Relaxed structures: KTcCl6

In KTcCl6, a fraction x of the K atoms was replaced by Na. Every composition used one cell of 16 atoms with 2 of these sites, and the atoms and the lattice relaxed.

KNaTc2Cl12 (R-3m), unstable to distortion according to a learned potential, relaxed in PBEsol (VASP):
{"group": "R-3m", "cell": {"a": 8.972, "c": 16.814}, "sites": [["Cl", "18h", 0.0923, 0.5461, 0.3659], ["Cl", "18h", 0.0941, 0.5471, 0.8091], ["K", "3b", 0, 0, 0.5], ["Na", "3a", 0, 0, 0], ["Tc", "6c", 0, 0, 0.2238]]}

NaTcCl6 (R-3m), relaxed in r2SCAN (VASP):
{"group": "R-3m", "cell": {"a": 10.899, "c": 6.999}, "sites": [["Cl", "18h", 0.0996, 0.1992, 0.6912], ["Na", "3a", 0, 0, 0], ["Tc", "3b", 0, 0, 0.5]]}

NaTcCl6 (R-3m), relaxed in PBEsol (VASP):
{"group": "R-3m", "cell": {"a": 10.718, "c": 7.017}, "sites": [["Cl", "18h", 0.1008, 0.2016, 0.6895], ["Na", "3a", 0, 0, 0], ["Tc", "3b", 0, 0, 0.5]]}
